Computed properties of CuFe3Ni3 (R3m)

CuFe3Ni3 was modelled from MnFe3Ni3 (R3m; itself made from Fe by substitution) by replacing Mn by Cu.

The geometry is from PBEsol (VASP, 500 eV cutoff) under symmetry constraints. Single-point runs followed with mBEEF (VASP). Values from the machine-learned potential SevenNet-0 and r2SCAN (VASP) follow a separate relaxation.

Computing times, on virtual CPUs of a shared Intel Xeon server
Method | k-points | One run
PBEsol (VASP) | 18×18×18 | not given
r2SCAN (VASP) | 18×18×18 | not given
mBEEF (VASP) | 18×18×18 | not given
SevenNet-0 | n/a | under 1 s on 1 CPU
PBEsol+DMFT (w2dynamics) | 16×16×16 | 21 min on 16 CPUs
One run is the wall time to compute the 7-atom cell from scratch, at fixed geometry with those k-points, plus any analysis of its bands, orbitals and charges, which differs between methods. DMFT's k-points and times are for primitive cells, which can have fewer atoms, and one run covers its bands and all the iterations of its loop.

mBEEF is a meta-GGA that was fitted to molecules, solids and adsorption together. The density of states is a broadened average over interpolated bands, and can be 20% or more from the value at the Fermi level itself. The spins were started parallel, and another order may lie lower.

Property | PBEsol | SevenNet-0 | r2SCAN | mBEEF
Formation energy (eV/atom) | 0.064 | 0.037 | 0.057 | n/a
Spin moment per atom (μB) | 1.28 | n/a | 1.49 | 1.48
Volume per atom (Å³) | 10.84 | 10.93 | 11.29 | n/a
Bulk modulus (GPa) | n/a | 151 | n/a | n/a
Density of states at E_F (states/eV per atom) | 1.09 | n/a | 0.88 | 0.76

It has no band gap in PBEsol, and the states at the Fermi level are mainly Ni d and Fe d. In Quantum ESPRESSO, PBEsol converged to another spin state. Dynamical mean-field theory (PBEsol+DMFT in w2dynamics; U = 6.6 eV and J = 0.82 eV on Fe d; U = 8.5 eV and J = 0.93 eV on Ni d) describes the paramagnet at 600 K. Such results depend on U and J. The paramagnet is a bad metal, in which d electrons of Fe scatter too strongly to form quasiparticles, so it has no mass enhancement. It has unscreened d moments of up to 1.9 μB.

At 0 K, SevenNet-0 finds no imaginary vibration at the zone centre. In PBEsol it is unstable against its elements.

The crystal is trigonal (R3m). Its primitive cell in fractional coordinates:
a, b, c = 2.468, 2.468, 14.456 Å; α, β, γ = 94.9°, 90°, 120°
Cu 0.7136 0.4272 0.1408
Fe 0.9978 0.9955 0.9933
Fe 0.4292 0.8584 0.2877
Fe 0.1451 0.2902 0.4353
Ni 0.858 0.716 0.5741
Ni 0.5715 0.1429 0.7144
Ni 0.2848 0.5697 0.8545